Relaxed structures: ZnCdHg4Se2Te4

In ZnCdHg4Se2Te4, every Zn atom was replaced by Mg or Pb. Each began in the structure of ZnCdHg4Se2Te4, and the atoms and the lattice relaxed within its symmetry.

ZnCdHg4Se2Te4 (C2), relaxed in r2SCAN+rVV10:
{"group": "C2", "cell": {"a": 21.001, "b": 4.625, "c": 7.458, "beta": 107.05}, "sites": [["Cd", "2a", 0, 0.3918, 0], ["Hg", "4c", 0.1686, 0.8222, 0.3263], ["Hg", "4c", 0.1711, 0.3384, 0.8236], ["Se", "4c", 0.2484, 0.4739, 0.2458], ["Te", "4c", 0.0801, 0.7449, 0.8305], ["Te", "4c", 0.0804, 0.2235, 0.3552], ["Zn", "2b", 0, 0.9022, 0.5]]}

MgCdHg4Se2Te4 (C2), relaxed in PBEsol (doubtful: it relaxed to a cell whose proportions differ from the given one's by over 8%):
{"group": "C2", "cell": {"a": 21.036, "b": 4.476, "c": 7.567, "beta": 107.0}, "sites": [["Cd", "2a", 0, 0.3892, 0], ["Hg", "4c", 0.1716, 0.8316, 0.3502], ["Hg", "4c", 0.1727, 0.3298, 0.8402], ["Mg", "2b", 0, 0.8376, 0.5], ["Se", "4c", 0.2492, 0.4706, 0.2541], ["Te", "4c", 0.0784, 0.245, 0.3556], ["Te", "4c", 0.0856, 0.7597, 0.8573]]}

MgCdHg4Se2Te4 (C2), relaxed in r2SCAN:
{"group": "C2", "cell": {"a": 21.37, "b": 4.763, "c": 7.66, "beta": 105.21}, "sites": [["Cd", "2a", 0, 0.3806, 0], ["Hg", "4c", 0.1693, 0.8415, 0.3137], ["Hg", "4c", 0.1699, 0.3438, 0.8112], ["Mg", "2b", 0, 0.8679, 0.5], ["Se", "4c", 0.2499, 0.4983, 0.2517], ["Te", "4c", 0.0792, 0.2155, 0.3419], ["Te", "4c", 0.0819, 0.7266, 0.8396]]}

MgCdHg4Se2Te4 (C2), relaxed in r2SCAN+rVV10:
{"group": "C2", "cell": {"a": 21.252, "b": 4.58, "c": 7.587, "beta": 106.27}, "sites": [["Cd", "2a", 0, 0.3839, 0], ["Hg", "4c", 0.1709, 0.8374, 0.3301], ["Hg", "4c", 0.1719, 0.3365, 0.8276], ["Mg", "2b", 0, 0.8597, 0.5], ["Se", "4c", 0.2496, 0.4795, 0.2524], ["Te", "4c", 0.0797, 0.2309, 0.3506], ["Te", "4c", 0.084, 0.7439, 0.8492]]}

CdPbHg4Se2Te4 (C2), relaxed in PBEsol:
{"group": "C2", "cell": {"a": 21.316, "b": 4.509, "c": 7.619, "beta": 105.55}, "sites": [["Cd", "2a", 0, 0.4005, 0], ["Hg", "4c", 0.1707, 0.339, 0.8257], ["Hg", "4c", 0.1737, 0.8341, 0.3512], ["Pb", "2b", 0, 0.782, 0.5], ["Se", "4c", 0.2457, 0.9734, 0.7309], ["Te", "4c", 0.0792, 0.244, 0.3517], ["Te", "4c", 0.0954, 0.7683, 0.9]]}

CdPbHg4Se2Te4 (C2), relaxed in r2SCAN:
{"group": "C2", "cell": {"a": 21.537, "b": 4.719, "c": 7.855, "beta": 103.01}, "sites": [["Cd", "2a", 0, 0.39, 0], ["Hg", "4c", 0.1702, 0.8588, 0.3167], ["Hg", "4c", 0.1712, 0.3465, 0.8148], ["Pb", "2b", 0, 0.7695, 0.5], ["Se", "4c", 0.2467, 0.0059, 0.7243], ["Te", "4c", 0.0751, 0.2181, 0.3389], ["Te", "4c", 0.0926, 0.7409, 0.8844]]}

CdPbHg4Se2Te4 (C2), relaxed in r2SCAN+rVV10:
{"group": "C2", "cell": {"a": 21.435, "b": 4.577, "c": 7.706, "beta": 104.46}, "sites": [["Cd", "2a", 0, 0.3929, 0], ["Hg", "4c", 0.1716, 0.3433, 0.8231], ["Hg", "4c", 0.1728, 0.8481, 0.3348], ["Pb", "2b", 0, 0.7754, 0.5], ["Se", "4c", 0.2464, 0.9853, 0.7295], ["Te", "4c", 0.078, 0.2322, 0.3482], ["Te", "4c", 0.094, 0.757, 0.8929]]}
